Relaxed structures: TiO2

Biaxial strain was applied to TiO2 in the (010) plane. Positive strain is tensile. The atoms and the rest of the lattice relaxed, so that the only stress is the imposed one.

TiO2 (Pnma), +1.5% biaxial strain in the (010) plane, relaxed in PBEsol (VASP):
{"group": "Pnma", "cell": {"a": 6.003, "b": 3.674, "c": 9.165}, "sites": [["O", "4c", 0.0478, 0.25, 0.4215], ["O", "4c", 0.2358, 0.25, 0.7432], ["Ti", "4c", 0.0134, 0.75, 0.3625]]}

TiO2 (Pnma), +3% biaxial strain in the (010) plane, relaxed in PBEsol (VASP):
{"group": "Pnma", "cell": {"a": 6.091, "b": 3.631, "c": 9.3}, "sites": [["O", "4c", 0.049, 0.25, 0.4232], ["O", "4c", 0.2339, 0.25, 0.7436], ["Ti", "4c", 0.0142, 0.75, 0.3604]]}

TiO2 (Pnma), +4.5% biaxial strain in the (010) plane, relaxed in PBEsol (VASP):
{"group": "Pnma", "cell": {"a": 6.18, "b": 3.589, "c": 9.435}, "sites": [["O", "4c", 0.05, 0.25, 0.4242], ["O", "4c", 0.2326, 0.25, 0.7435], ["Ti", "4c", 0.0148, 0.75, 0.3583]]}

TiO2 (Pnma), +4.5% biaxial strain in the (010) plane, other dimensions held, relaxed in PBEsol (VASP) (doubtful: the cells may differ in a second way, such as a distortion that only some of them made, so their differences needn't come from the stated change):
{"group": "Pnma", "cell": {"a": 6.18, "b": 3.72, "c": 9.435}, "sites": [["O", "4c", 0.0005, 0.75, 0.5793], ["O", "4c", 0.2498, 0.75, 0.2501], ["Ti", "4c", 0.0001, 0.25, 0.6409]]}
